Relaxed structures: HfZr5N6

One point defect at a time was put into HfZr5N6: N vacancy (site 2 of 4); N vacancy (site 4 of 4); O interstitial. The perfect cell has 24 atoms. Its lattice was held, and the atoms relaxed.

A neutral N vacancy (site 2 of 4) in HfZr5N6 (P2/m), 24-atom cell, relaxed in PBEsol:
23
Lattice="0 -6.4238 0 5.5664 -3.2119 0.0003 0.0005 3.2119 7.8723" pbc="T T T"
N 2.782 -4.818 0.002
N 2.779 -1.606 0
Zr 3.687 -6.464 1.292
Zr 0.929 -4.818 1.326
Zr 3.687 -3.172 1.292
Zr 0.966 -1.606 1.283
N 1.832 -3.212 2.641
N 1.832 0 2.641
N 4.663 -8.03 2.654
Zr 2.788 -1.606 3.917
Zr 2.754 -4.818 3.958
Hf 0.02 -3.249 3.961
Hf 0.02 0.037 3.961
N 3.734 -6.42 5.237
N 0.903 -4.818 5.21
N 3.734 -3.216 5.237
N 0.907 -1.606 5.221
Zr 4.647 -4.818 6.576
Zr 1.858 -3.196 6.554
Zr 4.622 -1.606 6.558
Zr 1.858 -0.016 6.554
N 0.001 0.004 7.871
N 0.001 3.208 7.871

A neutral N vacancy (site 4 of 4) in HfZr5N6 (P2/m), 24-atom cell, relaxed in PBEsol:
{"group": "C2/m", "cell": {"a": 11.133, "b": 6.424, "c": 9.641, "beta": 125.26}, "sites": [["Hf", "4h", 0, 0.2477, 0.5], ["N", "2a", 0, 0, 0], ["N", "4e", 0.25, 0.25, 0], ["N", "4i", 0.1624, 0, 0.6628], ["N", "4i", 0.163, 0.5, 0.6631], ["N", "8j", 0.0823, 0.2501, 0.3358], ["Zr", "4i", 0.0843, 0, 0.8369], ["Zr", "4i", 0.0853, 0.5, 0.8305], ["Zr", "4i", 0.2489, 0, 0.4991], ["Zr", "8j", 0.1702, 0.2438, 0.1706]]}

A neutral O interstitial in HfZr5N6 (P2/m), 24-atom cell, relaxed in PBEsol:
25
Lattice="0 -6.4238 0 5.5664 -3.2119 0.0003 0.0005 3.2119 7.8723" pbc="T T T"
N 5.543 -6.513 0.009
N 2.72 -4.882 0.005
N 5.543 -3.251 0.009
N 2.745 -1.67 0.303
Zr 3.681 -6.468 1.346
Zr 0.901 -4.882 1.347
Zr 3.681 -3.297 1.346
Zr 0.873 -1.67 1.347
N 4.602 -4.882 2.694
N 1.816 -3.287 2.666
N 4.613 -1.67 2.659
N 1.816 -0.053 2.666
Hf 5.526 -6.496 3.943
Zr 2.749 -4.882 3.937
Hf 5.526 -3.268 3.943
Zr 2.754 -1.67 3.939
N 0.661 1.542 5.145
N 3.803 -3.092 5.17
N 3.803 -0.248 5.17
N 0.869 -1.67 5.287
O 2.734 -4.882 5.94
Zr 4.618 -4.882 6.605
Zr 1.807 -3.25 6.61
Zr 4.603 -1.67 6.59
Zr 1.807 -0.091 6.61
